Relaxed structures: CdMnSSe

In CdMnSSe, every Cd atom was replaced by Ca, Zn or Hg. Each began in the structure of CdMnSSe, and the atoms and the lattice relaxed within its symmetry.

ZnMnSSe (R3m), spin-polarized, not the ground state, relaxed in PBEsol (Quantum ESPRESSO):
{"group": "R3m", "cell": {"a": 3.644, "c": 18.051}, "sites": [["Mn", "3a", 0, 0, 0.4956], ["S", "3a", 0, 0, 0.7497], ["Se", "3a", 0, 0, 0.2506], ["Zn", "3a", 0, 0, 0.004]]}

HgMnSSe (R3m), spin-polarized, relaxed in PBEsol (Quantum ESPRESSO):
{"group": "R3m", "cell": {"a": 3.268, "c": 26.117}, "sites": [["Hg", "3a", 0, 0, 0.0031], ["Mn", "3a", 0, 0, 0.4958], ["S", "3a", 0, 0, 0.7798], ["Se", "3a", 0, 0, 0.2213]]}

HgMnSSe (R3m), held on the lattice of CdMnSSe, spin-polarized, relaxed in PBEsol (Quantum ESPRESSO):
{"group": "R3m", "cell": {"a": 3.793, "c": 18.726}, "sites": [["Hg", "3a", 0, 0, 0.9969], ["Mn", "3a", 0, 0, 0.5051], ["S", "3a", 0, 0, 0.2314], ["Se", "3a", 0, 0, 0.7667]]}
